Li6BiAsO8 (P2)

This crystal was built from Li6SbAsO8 (P2; itself made from Li3SbO4 by substitution) by replacing Sb by Bi.

VASP relaxed the cell in PBEsol, with PBE PAW potentials (Li_sv, O, As, Bi_d), a 520 eV cutoff, Gaussian smearing of 0.02 eV. That geometry also served for the hybrid HSE06@PBE (GPAW) and TPSS (VASP). A copy was also relaxed with the machine-learned potential SevenNet-l3i5.

Computing times, on virtual CPUs of a shared server
Method | k-points | One run
PBEsol (VASP) | 6×4×5 | not given
TPSS (VASP) | 6×4×5 | not given
HSE06@PBE (GPAW) | 3×3×3 | 2.3 min on 4 CPUs
SevenNet-l3i5 | n/a | 1.7 s on 1 CPU
One run is the wall time to compute the 16-atom cell from scratch, at fixed geometry with those k-points, plus any analysis of its bands, orbitals and charges, which differs between methods.

Spin-orbit coupling is left out of the properties listed below, though the crystal holds Bi.

Property | Method and value
Band gap (eV) | PBEsol gives 1.99, HSE06@PBE gives 3.64, TPSS gives 2.16
Formation energy (eV/atom) | PBEsol gives −1.758, SevenNet-l3i5 gives −1.655
Volume per atom (Å³) | PBEsol gives 9.33, SevenNet-l3i5 gives 9.76
Bulk modulus (GPa) | SevenNet-l3i5 gives 83
Harmonic-mean electron mass (m_e) | PBEsol gives 0.681

In PBEsol the gap is direct; the valence edge is mainly O p.

At 0 K, SevenNet-l3i5 finds no imaginary vibration in a supercell of 64 atoms.

Monoclinic, P2 (No. 3), with a = 5.088 Å, b = 6.076 Å, c = 5.107 Å, β = 108.9°
Li 1b (0, 0.447, 1/2), 1d (1/2, 0.609, 1/2), 1a (0, 0.619, 0), 1c (1/2, 0.398, 0), 1d (1/2, 0.145, 1/2), 1b (0, 0.855, 1/2)
O 2e (0.722, 0.080, 0.226), 2e (0.720, 0.647, 0.229), 2e (0.232, 0.370, 0.264), 2e (0.269, 0.874, 0.222)
As 1c (1/2, 0.847, 0)
Bi 1a (0, 0.138, 0)

Bi has 6 O at 2.04 to 2.18 Å; As has 6 O at 1.80 to 1.94 Å.